BaYO2Cl (P4mm)

This crystal was modelled from BaLaO2Cl (P4mm) by replacing La by Y.

VASP relaxed the cell in r2SCAN, with PBE PAW potentials (O, Cl, Y_sv, Ba_sv_GW), a 520 eV cutoff, Gaussian smearing of 0.02 eV. That geometry also served for the hybrid HSE06 (VASP). A copy was also relaxed with PBEsol (VASP).

Computing times, on virtual CPUs of a shared Intel Xeon server
Method | k-points | One run
r2SCAN (VASP) | 6×6×4 | 1.7 min on 1 CPU
PBEsol (VASP) | 6×6×4 | 45 s on 1 CPU
r2SCAN+rVV10 (VASP) | 6×6×4 | 3 min on 1 CPU
TASK (VASP) | 6×6×4 | 9.8 min on 1 CPU
HSE06 (VASP) | 3×3×2 | 2.9 min on 1 CPU
DD-r2SCANH (VASP) | 3×3×2 | 3.3 min on 1 CPU
HSE06+BSE (VASP) | 6×6×4 | 12 min on 16 CPUs
One run is the wall time to compute the 5-atom cell from scratch, at fixed geometry with those k-points, plus any analysis of its bands, orbitals and charges, which differs between methods. One run of DD-r2SCANH (VASP) leaves out the run for its permittivity. The time of a method with +BSE in its name includes its semilocal bands and screening, but not the run whose gap it borrows.

For the thermal conductivity, force constants were fitted to randomly displaced supercells, with k-meshes of their own, for the phonons' Boltzmann equation with three-phonon, four-phonon and isotope scattering. The crystal is perfect, ordered and at its 0 K volume, and conduction and scattering by electrons are left out. With r2SCAN or PBEsol, half of about 90 measured crystals came within a fifth and nine in ten within a factor of 2, not counting the softest and most anharmonic, for which no value is given. Where no program gave Born charges under r2SCAN, PBEsol's were used, which in eleven tests changed a value by up to 4%. A learned potential lacks long-range dipole forces, and is typically 10 to 25% from DFT.

The crystal is tetragonal (P4mm). Its primitive cell in fractional coordinates:
a, b, c = 4.24, 4.24, 6.419 Å; α, β, γ = 90°, 90°, 90°
O 0.5 0 0.2252
O 0 0.5 0.2252
Cl 0.5 0.5 0.7518
Ba 0 0 0.9964
Y 0.5 0.5 0.3274

Property | Method and value
Band gap (eV) | r2SCAN gives 3.87, HSE06 gives 4.78, PBEsol gives 3.46
Formation energy (eV/atom) | r2SCAN gives −3.305, PBEsol gives −3.079
Volume per atom (Å³) | r2SCAN gives 23.08, PBEsol gives 22.43
Mean lattice thermal conductivity at 300 K (W/(m K)) | r2SCAN gives 9.09, PBEsol gives 8.04

In r2SCAN the gap is indirect; the valence edge is mainly O p. The hybrid DD-r2SCANH in the program VASP disagrees on the band gap, giving 6.01 eV. Excitons were added by the Bethe-Salpeter equation (HSE06+BSE, in VASP), on PBEsol bands moved rigidly to the gap of HSE06. In tests, such excitons' binding energies lay up to 35% above those of published calculations. The ions are held still. In a polar crystal their screening weakens the real binding, at times severalfold if it is well under 1 eV. The equation's k-mesh and limited bands can put its refractive index 5% off, or 10% near the absorption edge. HSE06's gap is often 1 to 3 eV too narrow in a wide-gap crystal, and about 1 eV in a thin film, which puts the excitons too low by as much, and an index up to 15% too high. In HSE06+BSE, the lowest direct exciton's binding energy is 0.70 eV and the mean refractive index at 589 nm is 1.99. The binding energy counts from the smallest direct gap, and that exciton is dark or weak.

At 0 K, r2SCAN finds no imaginary vibration at the zone centre.